Relaxed structures: ZnSnAs2

The amount of Ti in ZnSnAs2 was varied, by putting it in place of one Sn atom in cells of 40 and 16 atoms. In each cell the atoms and the lattice relaxed.

ZnSnAs2 (I-42d), relaxed in HSE12:
{"group": "I-42d", "cell": {"a": 5.876, "c": 11.756}, "sites": [["As", "8d", 0.2311, 0.25, 0.125], ["Sn", "4b", 0, 0, 0.5], ["Zn", "4a", 0, 0, 0]]}

Ti substituting for Sn in ZnSnAs2 (I-42d), 10% Ti, relaxed in HSE06:
{"group": "I-4", "cell": {"a": 13.126, "c": 11.749}, "sites": [["As", "8g", 0.0421, 0.6456, 0.3756], ["As", "8g", 0.045, 0.15, 0.6186], ["As", "8g", 0.0543, 0.1415, 0.126], ["As", "8g", 0.0587, 0.6546, 0.874], ["As", "8g", 0.2427, 0.2467, 0.3751], ["Sn", "2d", 0, 0.5, 0.75], ["Sn", "8g", 0.0992, 0.2995, 0.0001], ["Sn", "8g", 0.0996, 0.8008, 0.2516], ["Ti", "2b", 0, 0, 0.5], ["Zn", "2a", 0, 0, 0], ["Zn", "2c", 0, 0.5, 0.25], ["Zn", "8g", 0.0989, 0.8001, 0.7472], ["Zn", "8g", 0.0993, 0.2993, 0.501]]}

Ti substituting for Sn in ZnSnAs2 (I-42d), 10% Ti, relaxed in PBEsol:
{"group": "I-4", "cell": {"a": 13.022, "c": 11.686}, "sites": [["As", "8g", 0.0395, 0.6445, 0.3756], ["As", "8g", 0.0437, 0.1515, 0.6174], ["As", "8g", 0.0557, 0.1389, 0.1264], ["As", "8g", 0.0609, 0.656, 0.8739], ["As", "8g", 0.2401, 0.2455, 0.3754], ["Sn", "2d", 0, 0.5, 0.75], ["Sn", "8g", 0.0993, 0.2993, 0.0004], ["Sn", "8g", 0.0999, 0.8011, 0.2517], ["Ti", "2b", 0, 0, 0.5], ["Zn", "2a", 0, 0, 0], ["Zn", "2c", 0, 0.5, 0.25], ["Zn", "8g", 0.0981, 0.8, 0.7466], ["Zn", "8g", 0.0992, 0.2994, 0.5016]]}

Ti substituting for Sn in ZnSnAs2 (I-42d), 10% Ti, relaxed in r2SCAN:
{"group": "I-4", "cell": {"a": 13.079, "c": 11.726}, "sites": [["As", "8g", 0.0406, 0.645, 0.3755], ["As", "8g", 0.0442, 0.1514, 0.6184], ["As", "8g", 0.055, 0.14, 0.1261], ["As", "8g", 0.06, 0.6553, 0.874], ["As", "8g", 0.2412, 0.246, 0.3752], ["Sn", "2d", 0, 0.5, 0.75], ["Sn", "8g", 0.0992, 0.2995, 0.0003], ["Sn", "8g", 0.0998, 0.801, 0.2516], ["Ti", "2b", 0, 0, 0.5], ["Zn", "2a", 0, 0, 0], ["Zn", "2c", 0, 0.5, 0.25], ["Zn", "8g", 0.0986, 0.8, 0.7471], ["Zn", "8g", 0.0993, 0.2993, 0.5013]]}

Ti substituting for Sn in ZnSnAs2 (I-42d), 10% Ti, relaxed in r2SCAN+D3(BJ):
{"group": "I-4", "cell": {"a": 13.008, "c": 11.664}, "sites": [["As", "8g", 0.0404, 0.6449, 0.3756], ["As", "8g", 0.0441, 0.1516, 0.6184], ["As", "8g", 0.0552, 0.1398, 0.1262], ["As", "8g", 0.0603, 0.6555, 0.874], ["As", "8g", 0.241, 0.2459, 0.3752], ["Sn", "2d", 0, 0.5, 0.75], ["Sn", "8g", 0.0992, 0.2994, 0.0003], ["Sn", "8g", 0.0999, 0.801, 0.2516], ["Ti", "2b", 0, 0, 0.5], ["Zn", "2a", 0, 0, 0], ["Zn", "2c", 0, 0.5, 0.25], ["Zn", "8g", 0.0986, 0.8, 0.7471], ["Zn", "8g", 0.0993, 0.2993, 0.5013]]}

Ti substituting for Sn in ZnSnAs2 (I-42d), 10% Ti, relaxed in HSE12:
{"group": "I-4", "cell": {"a": 13.103, "c": 11.724}, "sites": [["As", "8g", 0.0424, 0.6458, 0.3756], ["As", "8g", 0.0452, 0.1499, 0.6188], ["As", "8g", 0.0542, 0.1419, 0.126], ["As", "8g", 0.0584, 0.6544, 0.874], ["As", "8g", 0.243, 0.2469, 0.375], ["Sn", "2d", 0, 0.5, 0.75], ["Sn", "8g", 0.0992, 0.2995, 0.0001], ["Sn", "8g", 0.0996, 0.8008, 0.2516], ["Ti", "2b", 0, 0, 0.5], ["Zn", "2a", 0, 0, 0], ["Zn", "2c", 0, 0.5, 0.25], ["Zn", "8g", 0.099, 0.8002, 0.7473], ["Zn", "8g", 0.0993, 0.2993, 0.5009]]}

Ti substituting for Sn in ZnSnAs2 (I-42d), 25% Ti, relaxed in HSE06:
16
Lattice="2.926 -2.9301 -5.8277 2.926 -2.9301 5.8277 -5.8567 -5.865 0" pbc="T T T"
Sn -0.004 -8.794 -2.912
Zn 2.925 -5.861 -2.882
As -1.465 -7.206 -1.451
As 1.4 -4.431 -1.524
Zn 0.03 -5.872 0.001
Zn 5.819 -5.851 0.001
Sn -2.903 -2.937 -0.001
Sn 2.901 -2.926 -0.001
As 1.44 -7.278 1.508
As -1.327 -4.407 1.467
As 4.409 -4.445 1.508
As 1.325 -1.455 1.467
Zn -0.004 -8.794 2.882
Ti 2.925 -5.861 2.911
As 1.524 -4.362 4.304
As -1.468 -7.452 4.377

Ti substituting for Sn in ZnSnAs2 (I-42d), 25% Ti, relaxed in PBEsol:
16
Lattice="2.9002 -2.9074 -5.7842 2.9002 -2.9074 5.7842 -5.8105 -5.8249 0" pbc="T T T"
Zn 2.898 -5.817 -2.84
As 1.371 -4.426 -1.519
As -1.461 -7.116 -1.443
Zn 0.035 -5.84 0.001
Zn 5.761 -5.795 0.001
Sn -2.873 -2.918 -0.002
Sn 2.868 -2.902 -0.002
As 1.403 -7.219 1.505
As -1.273 -4.377 1.461
As 4.393 -4.415 1.505
As 1.268 -1.443 1.461
Zn -0.008 -8.73 2.84
Sn -2.908 -5.822 2.892
Ti 2.898 -5.817 2.889
As -1.454 -7.436 4.341
As 1.524 -4.302 4.265

Ti substituting for Sn in ZnSnAs2 (I-42d), 25% Ti, relaxed in r2SCAN:
16
Lattice="2.9152 -2.9195 -5.8154 2.9152 -2.9195 5.8154 -5.8364 -5.8449 0" pbc="T T T"
Zn 2.914 -5.84 -2.87
Ti -0.001 -2.921 -2.908
As 1.391 -4.437 -1.521
As -1.463 -7.161 -1.449
Zn 0.03 -5.855 0.001
Zn 5.798 -5.826 0.001
Sn -2.893 -2.922 -0.001
Sn 2.89 -2.92 -0.001
As 1.413 -7.249 1.507
As -1.302 -4.39 1.464
As 4.414 -4.432 1.507
As 1.299 -1.452 1.464
Zn -0.004 -8.763 2.87
Sn -2.92 -5.843 2.907
As 1.522 -4.324 4.295
As -1.461 -7.445 4.366

Ti substituting for Sn in ZnSnAs2 (I-42d), 25% Ti, relaxed in r2SCAN+D3(BJ):
16
Lattice="2.8992 -2.9036 -5.7836 2.8992 -2.9036 5.7836 -5.8051 -5.8138 0" pbc="T T T"
Zn 2.898 -5.809 -2.852
As 1.382 -4.416 -1.512
As -1.456 -7.119 -1.441
Zn 0.03 -5.824 0.001
Zn 5.766 -5.794 0.001
Sn -2.877 -2.907 -0.001
Sn 2.874 -2.903 -0.001
As 1.402 -7.211 1.498
As -1.291 -4.367 1.457
As 4.393 -4.407 1.498
As 1.288 -1.443 1.457
Zn -0.005 -8.716 2.851
Sn -2.904 -5.812 2.892
Ti 2.898 -5.809 2.89
As -1.453 -7.409 4.342
As 1.514 -4.298 4.272

Ti substituting for Sn in ZnSnAs2 (I-42d), 25% Ti, relaxed in HSE12:
16
Lattice="2.9224 -2.9246 -5.82 2.9224 -2.9246 5.82 -5.8455 -5.8497 0" pbc="T T T"
Sn 0 -8.774 -2.908
Zn 2.922 -5.849 -2.885
As 1.402 -4.422 -1.521
As -1.459 -7.194 -1.448
Zn 0.029 -5.856 0.002
Zn 5.816 -5.842 0.002
Sn -2.899 -2.927 -0.001
Sn 2.898 -2.922 -0.001
As 1.441 -7.262 1.504
As -1.331 -4.396 1.463
As 4.403 -4.437 1.504
As 1.331 -1.454 1.463
Zn 0 -8.774 2.886
Ti 2.922 -5.849 2.908
As 1.52 -4.352 4.299
As -1.464 -7.429 4.372
